Relaxed structures: LiO

In LiO, one Li atom in 16 (site 2 of 2) was replaced by Ti, Br or W. All runs used one cell of 32 atoms, in which the atoms and the lattice relaxed.

Ti substituting for Li (site 2 of 2) in LiO (P63/mmc), 1 in 16, spin-polarized, relaxed in PBEsol (VASP):
{"group": "P-6m2", "cell": {"a": 6.123, "c": 8.153}, "sites": [["Li", "1f", "2/3", "1/3", 0.5], ["Li", "2h", "1/3", "2/3", 0.2627], ["Li", "3j", 0.0109, 0.5054, 0], ["Li", "3k", 0.1679, 0.3358, 0.5], ["Li", "6n", 0.3411, 0.1705, 0.2616], ["O", "2g", 0, 0, 0.4085], ["O", "2i", "2/3", "1/3", 0.0937], ["O", "6n", 0.1532, 0.3064, 0.1353], ["O", "6n", 0.5014, 0.0027, 0.4067], ["Ti", "1a", 0, 0, 0]]}

Ti substituting for Li (site 2 of 2) in LiO (P63/mmc), 1 in 16, spin-polarized, relaxed in r2SCAN (VASP):
{"group": "P-6m2", "cell": {"a": 6.112, "c": 8.15}, "sites": [["Li", "1f", "2/3", "1/3", 0.5], ["Li", "2h", "1/3", "2/3", 0.2661], ["Li", "3j", 0.0078, 0.5039, 0], ["Li", "3k", 0.1666, 0.3332, 0.5], ["Li", "6n", 0.3394, 0.1697, 0.2666], ["O", "2g", 0, 0, 0.4066], ["O", "2i", "2/3", "1/3", 0.0948], ["O", "6n", 0.1546, 0.3091, 0.1328], ["O", "6n", 0.501, 0.002, 0.4059], ["Ti", "1a", 0, 0, 0]]}

Br substituting for Li (site 2 of 2) in LiO (P63/mmc), 1 in 16, relaxed in PBEsol (VASP):
32
Lattice="6.7616 0.2612 -0.0699 -3.1546 5.412 0.0114 -0.0794 -0.0309 7.7688" pbc="T T T"
Li 0.281 0.218 0.234
Li -1.254 2.834 0.175
O 5.009 0.94 0.863
O 0.449 3.919 0.937
O 1.988 1.079 1.09
O 3.936 4.009 1.249
Li 2.18 4.58 1.558
Li 3.59 2.103 1.656
Li -1.281 4.741 2.007
O 5.04 0.889 2.348
O 0.559 3.9 2.414
O 2.217 1.126 2.584
Br -0.447 2.15 2.674
O 3.637 3.926 2.745
Li 3.588 0.266 3.68
Li 2.049 2.856 3.664
Li 3.341 5.429 4.064
Li 4.677 3.009 4.242
O 1.65 4.558 4.835
O 3.239 1.855 4.949
O -1.9 4.413 5.219
O -0.268 1.728 5.276
Li 1.492 0.887 5.708
Li -0.105 3.634 5.715
Li 4.898 1.03 5.993
Li 3.244 3.747 6.124
O 1.514 4.531 6.353
O 3.114 1.83 6.466
O -1.783 4.419 6.733
O -0.162 1.694 6.8
Li 3.271 0.143 7.701
Li 1.401 2.553 7.659

W substituting for Li (site 2 of 2) in LiO (P63/mmc), 1 in 16, spin-polarized, relaxed in PBEsol (VASP):
{"group": "P3m1", "cell": {"a": 6.015, "c": 8.701}, "sites": [["Li", "1b", "1/3", "2/3", 0.5147], ["Li", "1b", "1/3", "2/3", 0.9801], ["Li", "1c", "2/3", "1/3", 0.7459], ["Li", "3d", 0.0332, 0.5166, 0.2505], ["Li", "3d", 0.1673, 0.3347, 0.7435], ["Li", "3d", 0.3023, 0.1511, 0.9653], ["Li", "3d", 0.3235, 0.1617, 0.5165], ["O", "1a", 0, 0, 0.656], ["O", "1a", 0, 0, 0.8279], ["O", "1c", "2/3", "1/3", 0.2367], ["O", "1c", "2/3", "1/3", 0.4015], ["O", "3d", 0.1476, 0.2953, 0.1039], ["O", "3d", 0.1481, 0.2961, 0.3827], ["O", "3d", 0.5001, 0.0003, 0.8363], ["O", "3d", 0.5004, 0.0007, 0.6622], ["W", "1a", 0, 0, 0.2455]]}

W substituting for Li (site 2 of 2) in LiO (P63/mmc), 1 in 16, spin-polarized, relaxed in r2SCAN (VASP):
{"group": "P3m1", "cell": {"a": 5.992, "c": 8.7}, "sites": [["Li", "1b", "1/3", "2/3", 0.515], ["Li", "1b", "1/3", "2/3", 0.9795], ["Li", "1c", "2/3", "1/3", 0.7468], ["Li", "3d", 0.0352, 0.5176, 0.2506], ["Li", "3d", 0.1682, 0.3364, 0.7437], ["Li", "3d", 0.3017, 0.1508, 0.964], ["Li", "3d", 0.3236, 0.1618, 0.5178], ["O", "1a", 0, 0, 0.6561], ["O", "1a", 0, 0, 0.8287], ["O", "1c", "2/3", "1/3", 0.2338], ["O", "1c", "2/3", "1/3", 0.3983], ["O", "3d", 0.1482, 0.2963, 0.1045], ["O", "3d", 0.1487, 0.2975, 0.3833], ["O", "3d", 0.5002, 0.0005, 0.837], ["O", "3d", 0.5006, 0.0012, 0.6614], ["W", "1a", 0, 0, 0.2459]]}
